Relaxed structures: Ba2SnGeO6

In Ba2SnGeO6, every Sn atom was replaced by Si or Pb. Each began in the structure of Ba2SnGeO6, and the atoms and the lattice relaxed within its symmetry.

Ba2SnGeO6 (P21), relaxed in PBEsol (our DFT code):
{"group": "P2_1", "cell": {"a": 4.245, "b": 13.616, "c": 6.031, "beta": 90.26}, "sites": [["Ba", "2a", 0.0151, 0.1287, 0.7832], ["Ba", "2a", 0.492, 0.325, 0.3592], ["Ge", "2a", 0.4412, 0.5855, 0.7335], ["O", "2a", 0.0025, 0.8102, 0.3666], ["O", "2a", 0.0059, 0.9126, 0.8398], ["O", "2a", 0.0109, 0.5613, 0.7468], ["O", "2a", 0.4924, 0.6333, 0.4702], ["O", "2a", 0.494, 0.6716, 0.9441], ["O", "2a", 0.4992, 0.953, 0.2188], ["Sn", "2a", 0.0128, 0.9189, 0.161]]}

Ba2SnGeO6 (P21), relaxed in vdW-DF2 (VASP):
{"group": "P2_1", "cell": {"a": 4.468, "b": 13.929, "c": 6.16, "beta": 90.36}, "sites": [["Ba", "2a", 0.0183, 0.1291, 0.7811], ["Ba", "2a", 0.4873, 0.3278, 0.3584], ["Ge", "2a", 0.4336, 0.5849, 0.731], ["O", "2a", 0.0033, 0.8106, 0.3698], ["O", "2a", 0.0094, 0.9135, 0.8401], ["O", "2a", 0.0212, 0.5602, 0.744], ["O", "2a", 0.4914, 0.6312, 0.4666], ["O", "2a", 0.4937, 0.9527, 0.221], ["O", "2a", 0.4944, 0.6713, 0.9412], ["Sn", "2a", 0.0246, 0.9186, 0.1625]]}

Ba2SiGeO6 (P21), relaxed in vdW-DF2 (VASP):
{"group": "P2_1", "cell": {"a": 4.715, "b": 12.981, "c": 5.797, "beta": 90.27}, "sites": [["Ba", "2a", 0.0224, 0.6359, 0.3032], ["Ba", "2a", 0.4749, 0.8502, 0.822], ["Ge", "2a", 0.0688, 0.4257, 0.6941], ["O", "2a", 0.0041, 0.3236, 0.8886], ["O", "2a", 0.0148, 0.4105, 0.3931], ["O", "2a", 0.0717, 0.0525, 0.2154], ["O", "2a", 0.4499, 0.4577, 0.7279], ["O", "2a", 0.4921, 0.1013, 0.9298], ["O", "2a", 0.4996, 0.666, 0.6133], ["Si", "2a", 0.4259, 0.0767, 0.1992]]}

Ba2SiGeO6 (P21), relaxed in r2SCAN (our DFT code):
{"group": "P2_1", "cell": {"a": 4.597, "b": 12.698, "c": 5.707, "beta": 90.5}, "sites": [["Ba", "2a", 0.0167, 0.6323, 0.2815], ["Ba", "2a", 0.4734, 0.8351, 0.8292], ["Ge", "2a", 0.0712, 0.4256, 0.6925], ["O", "2a", 0.0023, 0.3254, 0.8865], ["O", "2a", 0.0177, 0.4086, 0.3953], ["O", "2a", 0.0679, 0.0515, 0.2191], ["O", "2a", 0.449, 0.457, 0.7394], ["O", "2a", 0.4912, 0.1579, 0.4351], ["O", "2a", 0.4963, 0.1281, 0.9719], ["Si", "2a", 0.4236, 0.0786, 0.2228]]}

Ba2PbGeO6 (P21), relaxed in vdW-DF2 (VASP):
{"group": "P2_1", "cell": {"a": 4.573, "b": 14.089, "c": 6.156, "beta": 90.46}, "sites": [["Ba", "2a", 0.0217, 0.1258, 0.7769], ["Ba", "2a", 0.4885, 0.3249, 0.3624], ["Ge", "2a", 0.4293, 0.5867, 0.7301], ["O", "2a", 0.0033, 0.8041, 0.3814], ["O", "2a", 0.0096, 0.9165, 0.8181], ["O", "2a", 0.0256, 0.566, 0.7451], ["O", "2a", 0.4901, 0.6341, 0.4667], ["O", "2a", 0.4966, 0.9555, 0.235], ["O", "2a", 0.4984, 0.6705, 0.9433], ["Pb", "2a", 0.0166, 0.9159, 0.1598]]}

Ba2PbGeO6 (P21), relaxed in r2SCAN (our DFT code):
{"group": "P2_1", "cell": {"a": 4.44, "b": 13.706, "c": 6.026, "beta": 90.44}, "sites": [["Ba", "2a", 0.0212, 0.1255, 0.7752], ["Ba", "2a", 0.4877, 0.324, 0.3579], ["Ge", "2a", 0.4258, 0.5861, 0.733], ["O", "2a", 0.0047, 0.8066, 0.3824], ["O", "2a", 0.0099, 0.9163, 0.8257], ["O", "2a", 0.0215, 0.5656, 0.7426], ["O", "2a", 0.4902, 0.634, 0.4723], ["O", "2a", 0.4945, 0.6689, 0.9457], ["O", "2a", 0.4991, 0.9563, 0.2285], ["Pb", "2a", 0.0177, 0.9168, 0.1621]]}
